Computed properties of Ca6AuSb2 (P-62m)

The starting structure is a calculated one from the Alexandria database (agm002260767).

Our DFT code relaxed the cell in r2SCAN, with our DFT code's soft PAW datasets, plane waves to 500 eV, Gaussian smearing of 0.1 eV. That geometry also served for the hybrid HSE06 (our DFT code). A copy was also relaxed with PBEsol (our DFT code) and the machine-learned potential PET-OMat-S.

Computing times, on virtual CPUs of a shared AMD EPYC server
Method | k-points | One run
r2SCAN (our DFT code) | 5×5×7 | 84 s on 1 CPU
r2SCAN (VASP) | 5×5×7 | not given
PBEsol (our DFT code) | 5×5×7 | 38 s on 1 CPU
r2SCAN+SOC (our DFT code) | 5×5×7 | 1.9 min on 2 CPUs
OFR2 (VASP) | 5×5×7 | not given
HSE06 (our DFT code) | 5×5×7 | 65 s on 8 CPUs
HISS (our DFT code) | 5×5×7 | 74 s on 8 CPUs
PET-OMat-S | n/a | under 1 s on 1 CPU
One run is the wall time to compute the 9-atom cell from scratch, at fixed geometry with those k-points, plus any analysis of its bands, orbitals and charges, which differs between methods.

HSE06 tends to make a metal's bands too wide and its moments too large, so a GGA is often nearer to measurement. The density of states is a broadened average over interpolated bands, and can be 20% or more from the value at the Fermi level itself. A review of the runs doubts the density of states from r2SCAN (our DFT code), r2SCAN+SOC (our DFT code), PBEsol (our DFT code), HSE06 (our DFT code) and HISS (our DFT code), as the k-mesh, or the interpolation on it, may be too coarse.

The crystal is hexagonal (P-62m). Its primitive cell in POSCAR format:
Ca6AuSb2
1.0
8.2859 0 0
-4.1429 7.1758 0
0 0 4.6058
Ca Sb Au
6 2 1
Direct
0.4071 0 0
0.5929 0.5929 0
0 0.4071 0
0.7528 0 0.5
0.2472 0.2472 0.5
0 0.7528 0.5
0.3333 0.6667 0.5
0.6667 0.3333 0.5
0 0 0

Property | Method and value
Formation energy (eV/atom) | r2SCAN gives −0.907, PBEsol gives −0.805, PET-OMat-S gives −0.772
Volume per atom (Å³) | r2SCAN gives 30.43, PBEsol gives 29.48, PET-OMat-S gives 30.88
Bulk modulus (GPa) | PBEsol gives 40, PET-OMat-S gives 36
Density of states at E_F (states/eV per atom) | r2SCAN gives 0.25, HSE06 gives 0.16, PBEsol gives 0.31
Shear modulus (GPa) | PBEsol gives 25, PET-OMat-S gives 21
Debye temperature from elasticity (K) | PBEsol gives 258, PET-OMat-S gives 242
Highest phonon at Γ (cm⁻¹) | PBEsol gives 229, PET-OMat-S gives 215

It has no band gap in r2SCAN. It has none in HSE06 or HISS either.

At 0 K, PBEsol finds no imaginary vibration at the zone centre.